Relaxed structures: CoNiGeSi3

A uniaxial stress strained CoNiGeSi3 along [0001]. Positive strain is tensile. The atoms and the rest of the lattice relaxed, so that the only stress is the imposed one.

CoNiGeSi3 (R3m), relaxed in vdW-DF2 (VASP):
{"group": "R3m", "cell": {"a": 3.961, "c": 19.672}, "sites": [["Co", "3a", 0, 0, 0.0021], ["Ge", "3a", 0, 0, 0.8773], ["Ni", "3a", 0, 0, 0.4961], ["Si", "3a", 0, 0, 0.1201], ["Si", "3a", 0, 0, 0.3735], ["Si", "3a", 0, 0, 0.631]]}

CoNiGeSi3 (R3m), relaxed in vdW-DF-C09 (SIESTA):
{"group": "R3m", "cell": {"a": 3.848, "c": 18.982}, "sites": [["Co", "3a", 0, 0, 0.9985], ["Ge", "3a", 0, 0, 0.1231], ["Ni", "3a", 0, 0, 0.5023], ["Si", "3a", 0, 0, 0.3705], ["Si", "3a", 0, 0, 0.6266], ["Si", "3a", 0, 0, 0.8789]]}

CoNiGeSi3 (R3m), -0.8% uniaxial strain along [0001], relaxed in r2SCAN (our DFT code):
{"group": "R3m", "cell": {"a": 3.82, "c": 18.659}, "sites": [["Co", "3a", 0, 0, 0.0014], ["Ge", "3a", 0, 0, 0.8765], ["Ni", "3a", 0, 0, 0.498], ["Si", "3a", 0, 0, 0.1214], ["Si", "3a", 0, 0, 0.373], ["Si", "3a", 0, 0, 0.6297]]}

CoNiGeSi3 (R3m), -0.8% uniaxial strain along [0001], relaxed in PBEsol (our DFT code):
{"group": "R3m", "cell": {"a": 3.824, "c": 18.688}, "sites": [["Co", "3a", 0, 0, 0.9986], ["Ge", "3a", 0, 0, 0.1235], ["Ni", "3a", 0, 0, 0.502], ["Si", "3a", 0, 0, 0.3704], ["Si", "3a", 0, 0, 0.627], ["Si", "3a", 0, 0, 0.8785]]}

CoNiGeSi3 (R3m), -0.8% uniaxial strain along [0001], relaxed in vdW-DF2 (VASP):
{"group": "R3m", "cell": {"a": 3.969, "c": 19.514}, "sites": [["Co", "3a", 0, 0, 0.0021], ["Ge", "3a", 0, 0, 0.8768], ["Ni", "3a", 0, 0, 0.4964], ["Si", "3a", 0, 0, 0.1206], ["Si", "3a", 0, 0, 0.3731], ["Si", "3a", 0, 0, 0.631]]}

CoNiGeSi3 (R3m), -0.8% uniaxial strain along [0001], relaxed in HSE06 (our DFT code):
{"group": "R3m", "cell": {"a": 3.812, "c": 18.586}, "sites": [["Co", "3a", 0, 0, 0.0015], ["Ge", "3a", 0, 0, 0.8764], ["Ni", "3a", 0, 0, 0.498], ["Si", "3a", 0, 0, 0.1215], ["Si", "3a", 0, 0, 0.3727], ["Si", "3a", 0, 0, 0.6299]]}

CoNiGeSi3 (R3m), -0.8% uniaxial strain along [0001], relaxed in vdW-DF-C09 (SIESTA):
{"group": "R3m", "cell": {"a": 3.857, "c": 18.827}, "sites": [["Co", "3a", 0, 0, 0.0015], ["Ge", "3a", 0, 0, 0.8764], ["Ni", "3a", 0, 0, 0.4979], ["Si", "3a", 0, 0, 0.1215], ["Si", "3a", 0, 0, 0.373], ["Si", "3a", 0, 0, 0.6297]]}

CoNiGeSi3 (R3m), +0.8% uniaxial strain along [0001], relaxed in r2SCAN (our DFT code):
{"group": "R3m", "cell": {"a": 3.806, "c": 18.96}, "sites": [["Co", "3a", 0, 0, 0.0015], ["Ge", "3a", 0, 0, 0.8774], ["Ni", "3a", 0, 0, 0.4976], ["Si", "3a", 0, 0, 0.1205], ["Si", "3a", 0, 0, 0.3737], ["Si", "3a", 0, 0, 0.6293]]}

CoNiGeSi3 (R3m), +0.8% uniaxial strain along [0001], relaxed in PBEsol (our DFT code):
{"group": "R3m", "cell": {"a": 3.807, "c": 18.989}, "sites": [["Co", "3a", 0, 0, 0.9985], ["Ge", "3a", 0, 0, 0.1226], ["Ni", "3a", 0, 0, 0.5024], ["Si", "3a", 0, 0, 0.3707], ["Si", "3a", 0, 0, 0.6263], ["Si", "3a", 0, 0, 0.8794]]}

CoNiGeSi3 (R3m), +0.8% uniaxial strain along [0001], relaxed in vdW-DF2 (VASP):
{"group": "R3m", "cell": {"a": 3.952, "c": 19.829}, "sites": [["Co", "3a", 0, 0, 0.9979], ["Ge", "3a", 0, 0, 0.1223], ["Ni", "3a", 0, 0, 0.5043], ["Si", "3a", 0, 0, 0.369], ["Si", "3a", 0, 0, 0.6261], ["Si", "3a", 0, 0, 0.8805]]}

CoNiGeSi3 (R3m), +0.8% uniaxial strain along [0001], relaxed in HSE06 (our DFT code):
{"group": "R3m", "cell": {"a": 3.795, "c": 18.886}, "sites": [["Co", "3a", 0, 0, 0.9985], ["Ge", "3a", 0, 0, 0.1225], ["Ni", "3a", 0, 0, 0.5023], ["Si", "3a", 0, 0, 0.3707], ["Si", "3a", 0, 0, 0.6264], ["Si", "3a", 0, 0, 0.8795]]}

CoNiGeSi3 (R3m), +0.8% uniaxial strain along [0001], relaxed in vdW-DF-C09 (SIESTA):
{"group": "R3m", "cell": {"a": 3.84, "c": 19.13}, "sites": [["Co", "3a", 0, 0, 0.0015], ["Ge", "3a", 0, 0, 0.8774], ["Ni", "3a", 0, 0, 0.4975], ["Si", "3a", 0, 0, 0.1206], ["Si", "3a", 0, 0, 0.3737], ["Si", "3a", 0, 0, 0.6293]]}

CoNiGeSi3 (R3m), +1.6% uniaxial strain along [0001], relaxed in r2SCAN (our DFT code):
{"group": "R3m", "cell": {"a": 3.799, "c": 19.11}, "sites": [["Co", "3a", 0, 0, 0.0015], ["Ge", "3a", 0, 0, 0.8778], ["Ni", "3a", 0, 0, 0.4974], ["Si", "3a", 0, 0, 0.1201], ["Si", "3a", 0, 0, 0.374], ["Si", "3a", 0, 0, 0.6292]]}

CoNiGeSi3 (R3m), +1.6% uniaxial strain along [0001], relaxed in PBEsol (our DFT code):
{"group": "R3m", "cell": {"a": 3.8, "c": 19.14}, "sites": [["Co", "3a", 0, 0, 0.0015], ["Ge", "3a", 0, 0, 0.8778], ["Ni", "3a", 0, 0, 0.4974], ["Si", "3a", 0, 0, 0.1201], ["Si", "3a", 0, 0, 0.374], ["Si", "3a", 0, 0, 0.6291]]}

CoNiGeSi3 (R3m), +1.6% uniaxial strain along [0001], relaxed in vdW-DF2 (VASP):
{"group": "R3m", "cell": {"a": 3.943, "c": 19.986}, "sites": [["Co", "3a", 0, 0, 0.9979], ["Ge", "3a", 0, 0, 0.1218], ["Ni", "3a", 0, 0, 0.5046], ["Si", "3a", 0, 0, 0.369], ["Si", "3a", 0, 0, 0.6257], ["Si", "3a", 0, 0, 0.8811]]}

CoNiGeSi3 (R3m), +1.6% uniaxial strain along [0001], relaxed in HSE06 (our DFT code):
{"group": "R3m", "cell": {"a": 3.787, "c": 19.036}, "sites": [["Co", "3a", 0, 0, 0.9985], ["Ge", "3a", 0, 0, 0.122], ["Ni", "3a", 0, 0, 0.5025], ["Si", "3a", 0, 0, 0.3709], ["Si", "3a", 0, 0, 0.6261], ["Si", "3a", 0, 0, 0.88]]}

CoNiGeSi3 (R3m), +1.6% uniaxial strain along [0001], relaxed in vdW-DF-C09 (SIESTA):
{"group": "R3m", "cell": {"a": 3.832, "c": 19.282}, "sites": [["Co", "3a", 0, 0, 0.0015], ["Ge", "3a", 0, 0, 0.8777], ["Ni", "3a", 0, 0, 0.4973], ["Si", "3a", 0, 0, 0.1202], ["Si", "3a", 0, 0, 0.3741], ["Si", "3a", 0, 0, 0.6292]]}

CoNiGeSi3 (R3m), +1.6% uniaxial strain along [0001], other dimensions held, relaxed in r2SCAN (our DFT code):
{"group": "R3m", "cell": {"a": 3.813, "c": 19.11}, "sites": [["Co", "3a", 0, 0, 0.0015], ["Ge", "3a", 0, 0, 0.8776], ["Ni", "3a", 0, 0, 0.4975], ["Si", "3a", 0, 0, 0.1202], ["Si", "3a", 0, 0, 0.3739], ["Si", "3a", 0, 0, 0.6293]]}

CoNiGeSi3 (R3m), +1.6% uniaxial strain along [0001], other dimensions held, relaxed in PBEsol (our DFT code):
{"group": "R3m", "cell": {"a": 3.815, "c": 19.14}, "sites": [["Co", "3a", 0, 0, 0.9985], ["Ge", "3a", 0, 0, 0.1224], ["Ni", "3a", 0, 0, 0.5026], ["Si", "3a", 0, 0, 0.3707], ["Si", "3a", 0, 0, 0.6261], ["Si", "3a", 0, 0, 0.8797]]}

CoNiGeSi3 (R3m), +1.6% uniaxial strain along [0001], other dimensions held, relaxed in vdW-DF2 (VASP):
{"group": "R3m", "cell": {"a": 3.961, "c": 19.986}, "sites": [["Co", "3a", 0, 0, 0.0022], ["Ge", "3a", 0, 0, 0.878], ["Ni", "3a", 0, 0, 0.4953], ["Si", "3a", 0, 0, 0.1191], ["Si", "3a", 0, 0, 0.3741], ["Si", "3a", 0, 0, 0.6312]]}

CoNiGeSi3 (R3m), +1.6% uniaxial strain along [0001], other dimensions held, relaxed in HSE06 (our DFT code):
{"group": "R3m", "cell": {"a": 3.804, "c": 19.036}, "sites": [["Co", "3a", 0, 0, 0.9985], ["Ge", "3a", 0, 0, 0.1222], ["Ni", "3a", 0, 0, 0.5025], ["Si", "3a", 0, 0, 0.3707], ["Si", "3a", 0, 0, 0.6262], ["Si", "3a", 0, 0, 0.8799]]}

CoNiGeSi3 (R3m), +1.6% uniaxial strain along [0001], other dimensions held, relaxed in vdW-DF-C09 (SIESTA):
{"group": "R3m", "cell": {"a": 3.849, "c": 19.282}, "sites": [["Co", "3a", 0, 0, 0.9985], ["Ge", "3a", 0, 0, 0.1225], ["Ni", "3a", 0, 0, 0.5027], ["Si", "3a", 0, 0, 0.3707], ["Si", "3a", 0, 0, 0.6261], ["Si", "3a", 0, 0, 0.8796]]}
